Monoclinic Cu4Cd2Si2TeSe7 from first principles

Cu4Cd2Si2TeSe7 was modelled from Cu2CdSnTe4 (I-42m) by rearranging the Cu and Sn atoms into a pattern of space group Aem2, then replacing Sn by Si, then replacing 87.5% of the Te by Se in an ordered pattern.

Structure relaxed by r2SCAN in our DFT code. Relaxed separately: PBEsol (our DFT code) and the machine-learned potential PET-MAD-S 1.6.

Computing times, on virtual CPUs of a shared AMD EPYC server
Method | k-points | One run
r2SCAN (our DFT code) | 4×4×4 | 2.3 min on 2 CPUs
r2SCAN (GPAW) | 4×4×4 | not given
PBEsol (our DFT code) | 4×4×4 | 2.8 min on 1 CPU
HSE06 (VASP) | 3×3×2 | not given
PET-MAD-S 1.6 | n/a | under 1 s on 1 CPU
One run is the wall time to compute the 16-atom cell from scratch, at fixed geometry with those k-points, plus any analysis of its bands, orbitals and charges, which differs between methods.

The crystal is monoclinic (Cm). Its primitive cell in fractional coordinates:
a, b, c = 7.03, 7.03, 8.049 Å; α, β, γ = 90.03°, 90.03°, 70.84°
Cu 0.0059 0.479 0.2508
Cu 0.479 0.0059 0.2508
Cu 0.4945 0.4945 0.9751
Cu 0.9997 0.9997 0.5121
Si 0.5107 0.0095 0.7499
Si 0.0095 0.5107 0.7499
Cd 0.9999 0.9999 0.0139
Cd 0.4932 0.4932 0.4978
Se 0.135 0.5988 0.9903
Se 0.6355 0.0967 0.5098
Se 0.1249 0.1249 0.2771
Se 0.6449 0.6449 0.7591
Se 0.5988 0.135 0.9903
Se 0.0967 0.6355 0.5098
Se 0.144 0.144 0.74
Te 0.6278 0.6278 0.2234

Method | Formation energy (eV/atom) | Volume per atom (Å³) | Bulk modulus (GPa)
r2SCAN | −0.336 | 23.48 | n/a
PBEsol | −0.241 | 22.87 | n/a
PET-MAD-S 1.6 | −0.337 | 23.51 | 56

It has no band gap in r2SCAN.

At 0 K, PET-MAD-S 1.6 finds no imaginary vibration at the zone centre. Its r2SCAN energy of mixing from Cu2CdSiTe4 and Cu2CdSiSe4 in the Aem2 structure is +5 meV/atom.